Orthorhombic ScZrNO2 from first principles

This crystal was modelled from ScHfNO2 (I212121; itself made from LaTiNO2 by substitution) by replacing Hf by Zr.

HSE06: hybrid DFT (VASP), gave the structure
r2SCAN: meta-GGA DFT (VASP), relaxed for itself

Computing times, on virtual CPUs of a shared Intel Xeon server
Method | k-points | One run
HSE06 (VASP) | 3×3×3 | 6 min on 16 CPUs
r2SCAN (VASP) | 7×7×7 | 5.8 min on 2 CPUs
r2SCAN (VASP, second run) | 7×7×7 | 10 min on 1 CPU
TM (VASP) | 7×7×7 | 17 min on 1 CPU
PBE0 (VASP) | 3×3×3 | 6.3 min on 12 CPUs
RPA@r2SCAN (VASP) | n/a | 95 min on 16 CPUs
One run is the wall time to compute the 10-atom cell from scratch, at fixed geometry with those k-points, plus any analysis of its bands, orbitals and charges, which differs between methods. Semilocal runs correct the energies, forces and stresses of HSE06 (VASP) and PBE0 (VASP) for a coarse k-mesh, and a single run's time leaves them out. The RPA's time for a cell covers about twenty starts of its program, on the primitive cell and several k-meshes, which count as one run.

A machine-learned potential finds that this structure, once disturbed, distorts and gains at least 11 meV per atom. The HSE06 k-mesh is coarse, which can put its gap about 0.05 eV off.

Property | HSE06 | r2SCAN
Band gap (eV) | 3.38 | 2.52
Formation energy (eV/atom) | −2.844 | −2.967
Volume per atom (Å³) | 12.43 | 12.54
Harmonic-mean electron mass (m_e) | 0.557 | 0.605

In HSE06 the gap is indirect; the conduction edge is mainly Zr d and Sc d.

At 0 K, the machine-learned potential MACE-MPA-0 finds it unstable, with imaginary vibration at the zone centre (down to 153i cm⁻¹). The RPA's numerical error is about 5 meV per atom in a crystal with a clear gap and 15 in one without, or at times three times that, so it doesn't resolve smaller differences. In RPA@r2SCAN (VASP), at the HSE06 geometry, this crystal's formation energy from the elements is −2.840 eV/atom.

The crystal is orthorhombic (I212121). Its primitive cell in JSON:
{"lattice_angstrom": [[2.8538, -2.6835, 4.0592], [-2.8538, 2.6835, 4.0592], [-2.8538, -2.6835, -4.0592]], "species": ["N", "N", "O", "O", "O", "O", "Sc", "Sc", "Zr", "Zr"], "fractional": [[0.9042, 0.6542, 0.25], [0.5958, 0.8458, 0.75], [0.3256, 0.75, 0.0756], [0.1744, 0.25, 0.4244], [0.9154, 0.1654, 0.75], [0.5846, 0.3346, 0.25], [0.9435, 0.75, 0.6935], [0.5565, 0.25, 0.8065], [0.25, 0.5161, 0.2661], [0.75, 0.9839, 0.2339]]}